Relaxed structures: Ti6CuGa2

In Ti6CuGa2, one Ti atom in 18 (12-fold site) was replaced by Mg or Hf. All runs used one cell of 27 atoms, in which the atoms and the lattice relaxed.

Mg substituting for Ti (12-fold site) in Ti6CuGa2 (P-62m), 1 in 18, relaxed in r2SCAN:
{"group": "Amm2", "cell": {"a": 9.387, "b": 12.602, "c": 7.368}, "sites": [["Cu", "2b", 0.5, 0, 0.0017], ["Cu", "4c", 0.1669, 0, 0.9969], ["Ga", "4d", 0, 0.1686, 0.4998], ["Ga", "8f", 0.3316, 0.1652, 0.5018], ["Mg", "2a", 0, 0, 0.7308], ["Ti", "2b", 0.5, 0, 0.3935], ["Ti", "4c", 0.168, 0, 0.3874], ["Ti", "4c", 0.3405, 0, 0.7362], ["Ti", "4d", 0, 0.132, 0.1381], ["Ti", "4e", 0.5, 0.2002, 0.8034], ["Ti", "8f", 0.1716, 0.2, 0.8021], ["Ti", "8f", 0.3336, 0.1328, 0.1338]]}

Mg substituting for Ti (12-fold site) in Ti6CuGa2 (P-62m), 1 in 18, relaxed in PBEsol:
{"group": "Amm2", "cell": {"a": 9.28, "b": 12.53, "c": 7.33}, "sites": [["Cu", "2a", 0, 0, 0.0022], ["Cu", "4c", 0.3313, 0, 0.9975], ["Ga", "4e", 0.5, 0.1683, 0.4993], ["Ga", "8f", 0.1686, 0.1651, 0.5019], ["Mg", "2b", 0.5, 0, 0.7302], ["Ti", "2a", 0, 0, 0.393], ["Ti", "4c", 0.159, 0, 0.7341], ["Ti", "4c", 0.3316, 0, 0.3856], ["Ti", "4d", 0, 0.1996, 0.804], ["Ti", "4e", 0.5, 0.1329, 0.1373], ["Ti", "8f", 0.1663, 0.1341, 0.1355], ["Ti", "8f", 0.3285, 0.1999, 0.8023]]}

Hf substituting for Ti (12-fold site) in Ti6CuGa2 (P-62m), 1 in 18, relaxed in r2SCAN:
{"group": "Amm2", "cell": {"a": 9.46, "b": 12.71, "c": 7.308}, "sites": [["Cu", "2a", 0, 0, 0.0019], ["Cu", "4c", 0.3234, 0, 0.007], ["Ga", "4e", 0.5, 0.1686, 0.4962], ["Ga", "8f", 0.166, 0.1659, 0.5], ["Hf", "2b", 0.5, 0, 0.74], ["Ti", "2a", 0, 0, 0.3957], ["Ti", "4c", 0.1643, 0, 0.7338], ["Ti", "4c", 0.3314, 0, 0.3936], ["Ti", "4d", 0, 0.198, 0.8019], ["Ti", "4e", 0.5, 0.1317, 0.13], ["Ti", "8f", 0.1642, 0.1351, 0.1334], ["Ti", "8f", 0.3314, 0.1998, 0.801]]}

Hf substituting for Ti (12-fold site) in Ti6CuGa2 (P-62m), 1 in 18, relaxed in PBEsol:
{"group": "Amm2", "cell": {"a": 9.361, "b": 12.627, "c": 7.263}, "sites": [["Cu", "2a", 0, 0, 0.0019], ["Cu", "4c", 0.322, 0, 0.0069], ["Ga", "4e", 0.5, 0.1687, 0.4961], ["Ga", "8f", 0.1662, 0.1658, 0.5], ["Hf", "2b", 0.5, 0, 0.7392], ["Ti", "2a", 0, 0, 0.3951], ["Ti", "4c", 0.164, 0, 0.7313], ["Ti", "4c", 0.3319, 0, 0.3931], ["Ti", "4d", 0, 0.1976, 0.8023], ["Ti", "4e", 0.5, 0.1321, 0.1307], ["Ti", "8f", 0.1637, 0.1364, 0.1346], ["Ti", "8f", 0.3316, 0.1996, 0.8011]]}
